Crystal record: LiSbF4 (R-3m)

LiSbF4 was modelled from LiInF4 (R-3m; itself made from CdF2 by substitution) by replacing In by Ga, then replacing Ga by Sb.

Method
The geometry is from PBE (VASP, 520 eV cutoff) under symmetry constraints. Single-point runs followed with LDA (Quantum ESPRESSO). Values from the machine-learned potential SevenNet-0 follow a separate relaxation.

Computing times, on virtual CPUs of a shared server
Method | k-points | One run
PBE (VASP) | 8×8×8 | not given
LDA (Quantum ESPRESSO) | 8×8×8 | 1.8 min on 1 CPU
SevenNet-0 | n/a | under 1 s on 1 CPU
One run is the wall time to compute the 6-atom cell from scratch, at fixed geometry with those k-points, plus any analysis of its bands, orbitals and charges, which differs between methods.

A machine-learned potential finds that this structure, once disturbed, distorts and gains at least 130 meV per atom.

Structure
data_LiSbF4
_symmetry_space_group_name_H-M 'R-3m'
_symmetry_Int_Tables_number 166
_cell_length_a 4.032
_cell_length_b 4.032
_cell_length_c 17.268
_cell_angle_alpha 90
_cell_angle_beta 90
_cell_angle_gamma 120
loop_
_atom_site_label
_atom_site_fract_x
_atom_site_fract_y
_atom_site_fract_z
Li1 0 0 0.5
F1 0 0 0.3699
F2 0 0 0.1237
Sb1 0 0 0

Li has 8 F at 2.25 to 2.44 Å; Sb has 8 F at 2.14 to 2.41 Å.

Properties
Property | PBE | SevenNet-0 | LDA
Band gap (eV) | 3.53 | n/a | 3.47
Formation energy (eV/atom) | −2.381 | −2.369 | n/a
Volume per atom (Å³) | 13.51 | 13.23 | n/a
Bulk modulus (GPa) | 51 | 42 | n/a
Harmonic-mean electron mass (m_e) | n/a | n/a | 1.418
Shear modulus (GPa) | 14 | 17 | n/a
Debye temperature from elasticity (K) | 259 | 277 | n/a
Highest TO phonon at Γ (cm⁻¹) | 438 | 417 | n/a

In PBE the gap is nearly direct; the valence edge is mainly F p and Sb s; the conduction edge is mainly Sb p.

Stability
At 0 K, PBE finds it unstable, with imaginary vibration at the zone centre (down to 196i cm⁻¹).